Relaxed structures: SrAu3Si2

In SrAu3Si2, one Si atom in 8 (6-fold site) was replaced by Al, Ga or Sn. All runs used one cell of 24 atoms, in which the atoms and the lattice relaxed.

SrAu3Si2 (P-1), relaxed in r2SCAN:
{"group": "P-1", "cell": {"a": 4.315, "b": 7.621, "c": 8.309, "alpha": 112.69, "beta": 104.96, "gamma": 90.2}, "sites": [["Au", "2i", 0.0383, 0.3448, 0.0706], ["Au", "2i", 0.3165, 0.6028, 0.6371], ["Au", "2i", 0.3856, 0.2781, 0.7687], ["Si", "2i", 0.1761, 0.6512, 0.3557], ["Si", "2i", 0.4846, 0.8341, 0.973], ["Sr", "2i", 0.1559, 0.0739, 0.3125]]}

SrAu3Si2 (P-1), relaxed in PBEsol:
{"group": "P-1", "cell": {"a": 4.264, "b": 7.542, "c": 8.258, "alpha": 113.04, "beta": 104.84, "gamma": 90.13}, "sites": [["Au", "2i", 0.0347, 0.3473, 0.0662], ["Au", "2i", 0.3181, 0.5941, 0.6377], ["Au", "2i", 0.3879, 0.2835, 0.7747], ["Si", "2i", 0.1791, 0.6552, 0.3603], ["Si", "2i", 0.4843, 0.8328, 0.9708], ["Sr", "2i", 0.1558, 0.0749, 0.3127]]}

SrAu3Si2 (P-1), relaxed in HSE06:
{"group": "P-1", "cell": {"a": 4.297, "b": 7.606, "c": 8.334, "alpha": 112.85, "beta": 104.78, "gamma": 90.28}, "sites": [["Au", "2i", 0.0383, 0.3459, 0.0694], ["Au", "2i", 0.3167, 0.5981, 0.6375], ["Au", "2i", 0.39, 0.2872, 0.777], ["Si", "2i", 0.1775, 0.6541, 0.3597], ["Si", "2i", 0.4836, 0.834, 0.9715], ["Sr", "2i", 0.1554, 0.0731, 0.3124]]}

Al substituting for Si (6-fold site) in SrAu3Si2 (P-1), 1 in 8, relaxed in r2SCAN:
24
Lattice="-7.9599 -2.167 0.0019 -0.0075 8.695 -0.0019 3.0264 4.3464 -7.0294" pbc="T T T"
Sr -2.713 10.87 -6.454
Sr -2.664 6.523 -6.44
Si -5.206 8.67 -5.864
Si -5.173 4.376 -5.825
Au 0.342 6.563 -5.101
Au 0.322 10.839 -5.088
Au -5.745 2.168 -4.847
Au -5.385 6.535 -4.556
Si -0.871 8.707 -4.627
Si -0.761 4.34 -4.423
Au -3.215 4.334 -4.165
Au -3.285 8.71 -4.165
Au -1.678 2.198 -2.775
Au -1.621 6.511 -2.821
Al -4.228 2.181 -2.741
Si -4.032 6.512 -2.411
Au 0.403 8.692 -2.425
Au 0.81 4.358 -2.316
Au -5.315 -0.093 -1.951
Au -5.287 4.434 -1.943
Si 0.253 2.185 -1.14
Si 0.283 6.519 -1.14
Sr -2.314 -0.01 -0.596
Sr -2.213 4.368 -0.541

Al substituting for Si (6-fold site) in SrAu3Si2 (P-1), 1 in 8, relaxed in PBEsol:
24
Lattice="-7.9362 -2.1472 0.0098 -0.0054 8.6079 0.0033 3.0264 4.2995 -6.9329" pbc="T T T"
Sr -2.649 6.453 -6.349
Sr -2.692 10.761 -6.342
Si -5.172 8.574 -5.754
Si -5.139 4.324 -5.72
Au 0.375 6.499 -5.002
Au 0.352 10.717 -4.992
Au -5.724 2.138 -4.756
Si -0.891 8.613 -4.573
Au -5.425 6.46 -4.461
Si -0.778 4.292 -4.39
Au -3.219 4.328 -4.05
Au -3.295 8.587 -4.051
Au -1.637 2.146 -2.802
Au -1.58 6.46 -2.826
Al -4.182 2.163 -2.671
Au 0.452 8.607 -2.393
Au 0.787 4.315 -2.305
Si -3.987 6.451 -2.347
Au -5.314 -0.089 -1.934
Au -5.286 4.394 -1.93
Si 0.249 2.167 -1.134
Si 0.281 6.452 -1.13
Sr -2.301 -0.01 -0.585
Sr -2.205 4.318 -0.539

Al substituting for Si (6-fold site) in SrAu3Si2 (P-1), 1 in 8, relaxed in HSE06:
24
Lattice="-7.9704 -2.1704 -0.0025 -0.0065 8.7048 -0.0038 3.0266 4.3532 -7.0154" pbc="T T T"
Sr -2.664 6.533 -6.428
Sr -2.728 10.882 -6.429
Si -5.206 8.685 -5.857
Si -5.161 4.372 -5.81
Au 0.383 6.595 -5.046
Au 0.346 10.836 -5.033
Au -5.802 2.168 -4.871
Si -0.902 8.721 -4.659
Au -5.391 6.543 -4.546
Si -0.755 4.342 -4.402
Au -3.212 4.395 -4.119
Au -3.318 8.675 -4.117
Au -1.589 6.543 -2.854
Al -4.251 2.191 -2.779
Au -1.686 2.158 -2.817
Si -4.006 6.521 -2.363
Au 0.398 8.7 -2.432
Au 0.842 4.368 -2.283
Au -5.37 -0.12 -1.995
Au -5.321 4.464 -1.992
Si 0.232 2.195 -1.139
Si 0.282 6.525 -1.134
Sr -2.324 -0.014 -0.606
Sr -2.202 4.375 -0.55

Ga substituting for Si (6-fold site) in SrAu3Si2 (P-1), 1 in 8, relaxed in r2SCAN:
24
Lattice="-8.0236 -2.1602 0.0032 -0.0096 8.6757 -0.0013 3.0515 4.3355 -6.9938" pbc="T T T"
Sr -2.678 6.508 -6.458
Sr -2.73 10.848 -6.425
Si -5.221 4.357 -5.777
Si -5.244 8.665 -5.81
Au 0.348 6.537 -5.057
Au 0.344 10.816 -5.071
Au -5.75 2.167 -4.756
Si -0.876 8.688 -4.599
Si -0.799 4.322 -4.473
Au -5.466 6.52 -4.539
Au -3.231 4.374 -4.177
Au -3.285 8.645 -4.184
Au -1.625 2.199 -2.781
Au -1.654 6.508 -2.78
Ga -4.176 2.175 -2.625
Si -4.066 6.498 -2.425
Au 0.407 8.667 -2.406
Au 0.659 4.352 -2.333
Au -5.363 -0.103 -1.933
Au -5.354 4.435 -1.932
Si 0.275 2.175 -1.126
Si 0.281 6.507 -1.13
Sr -2.323 0.005 -0.574
Sr -2.253 4.346 -0.534

Ga substituting for Si (6-fold site) in SrAu3Si2 (P-1), 1 in 8, relaxed in PBEsol:
24
Lattice="-7.9863 -2.1379 0.0143 -0.0101 8.588 -0.0037 3.0463 4.2934 -6.9033" pbc="T T T"
Sr -2.664 6.445 -6.36
Sr -2.707 10.742 -6.337
Si -5.187 4.316 -5.686
Si -5.203 8.58 -5.717
Au 0.376 6.473 -4.957
Au 0.372 10.708 -4.986
Au -5.703 2.147 -4.655
Si -0.899 8.603 -4.562
Au -5.483 6.458 -4.455
Si -0.823 4.281 -4.434
Au -3.246 4.34 -4.065
Au -3.297 8.556 -4.066
Au -1.586 2.154 -2.808
Au -1.616 6.448 -2.802
Ga -4.123 2.158 -2.531
Si -4.022 6.44 -2.358
Au 0.447 8.578 -2.393
Au 0.669 4.302 -2.32
Au -5.358 -0.091 -1.934
Au -5.349 4.391 -1.942
Si 0.268 2.152 -1.124
Si 0.274 6.438 -1.131
Sr -2.302 0.002 -0.557
Sr -2.24 4.301 -0.533

Ga substituting for Si (6-fold site) in SrAu3Si2 (P-1), 1 in 8, relaxed in HSE06:
24
Lattice="-8.0249 -2.1619 0.0011 -0.0116 8.6894 -0.009 3.0477 4.3479 -6.9879" pbc="T T T"
Sr -2.682 6.526 -6.444
Sr -2.744 10.87 -6.416
Si -5.206 4.368 -5.771
Si -5.241 8.687 -5.814
Au 0.384 6.575 -5.004
Au 0.362 10.827 -5.027
Au -5.805 2.176 -4.802
Si -0.91 8.712 -4.642
Si -0.796 4.333 -4.45
Au -5.467 6.54 -4.535
Au -3.238 4.421 -4.132
Au -3.319 8.635 -4.138
Au -1.625 2.183 -2.814
Au -1.621 6.531 -2.823
Ga -4.203 2.186 -2.673
Si -4.04 6.509 -2.382
Au 0.395 8.677 -2.426
Au 0.724 4.355 -2.304
Au -5.409 -0.129 -1.981
Au -5.388 4.469 -1.988
Si 0.254 2.179 -1.124
Si 0.275 6.515 -1.13
Sr -2.33 0 -0.584
Sr -2.236 4.362 -0.542

Sn substituting for Si (6-fold site) in SrAu3Si2 (P-1), 1 in 8, relaxed in r2SCAN:
24
Lattice="-8.0462 -2.1816 -0.0103 -0.014 8.7785 0.0379 3.0549 4.354 -7.0245" pbc="T T T"
Sr -2.685 6.557 -6.539
Sr -2.775 10.947 -6.319
Si -5.225 4.366 -5.792
Si -5.278 8.738 -5.794
Au 0.353 6.617 -5.092
Au 0.321 10.863 -5.081
Au -5.895 2.157 -4.87
Si -0.756 4.35 -4.556
Au -5.511 6.543 -4.563
Si -0.862 8.734 -4.556
Au -3.193 4.548 -4.232
Au -3.281 8.549 -4.232
Au -1.521 2.277 -2.807
Sn -4.215 2.201 -2.664
Au -1.619 6.585 -2.749
Si -4.045 6.561 -2.457
Au 0.495 4.443 -2.33
Au 0.404 8.788 -2.349
Au -5.374 -0.233 -1.854
Au -5.401 4.605 -1.83
Si 0.314 2.221 -1.096
Si 0.276 6.595 -1.069
Sr -2.325 0.006 -0.626
Sr -2.266 4.395 -0.507

Sn substituting for Si (6-fold site) in SrAu3Si2 (P-1), 1 in 8, relaxed in PBEsol:
24
Lattice="-8.0088 -2.169 0.0007 -0.0037 8.6904 0.0141 3.0492 4.3325 -6.9316" pbc="T T T"
Sr -2.669 6.509 -6.424
Sr -2.743 10.859 -6.259
Si -5.193 4.34 -5.698
Si -5.226 8.663 -5.719
Au 0.374 6.574 -5.006
Au 0.36 10.781 -5.038
Au -5.851 2.151 -4.773
Si -0.785 4.33 -4.503
Au -5.526 6.503 -4.479
Si -0.882 8.679 -4.535
Au -3.22 4.514 -4.113
Au -3.291 8.503 -4.113
Au -1.483 2.203 -2.85
Au -1.564 6.511 -2.79
Sn -4.169 2.185 -2.572
Si -3.986 6.503 -2.399
Au 0.445 8.684 -2.353
Au 0.575 4.368 -2.328
Au -5.375 -0.221 -1.868
Au -5.384 4.561 -1.85
Si 0.298 2.192 -1.099
Si 0.28 6.512 -1.09
Sr -2.31 0 -0.61
Sr -2.235 4.342 -0.529

Sn substituting for Si (6-fold site) in SrAu3Si2 (P-1), 1 in 8, relaxed in HSE06:
24
Lattice="-8.0526 -2.1849 -0.0093 -0.0121 8.785 0.0217 3.0554 4.3707 -7.0096" pbc="T T T"
Sr -2.69 6.577 -6.513
Sr -2.775 10.969 -6.328
Si -5.226 4.379 -5.781
Si -5.271 8.76 -5.8
Au 0.386 6.652 -5.028
Au 0.355 10.881 -5.048
Au -5.913 2.171 -4.875
Au -5.527 6.569 -4.554
Si -0.893 8.765 -4.586
Si -0.776 4.37 -4.533
Au -3.225 4.57 -4.192
Au -3.315 8.569 -4.193
Au -1.508 2.25 -2.837
Au -1.598 6.588 -2.796
Sn -4.212 2.211 -2.666
Si -4.03 6.568 -2.419
Au 0.41 8.783 -2.368
Au 0.556 4.427 -2.327
Au -5.411 -0.227 -1.905
Au -5.436 4.61 -1.891
Si 0.302 2.215 -1.091
Si 0.266 6.592 -1.082
Sr -2.331 0.001 -0.63
Sr -2.25 4.399 -0.522
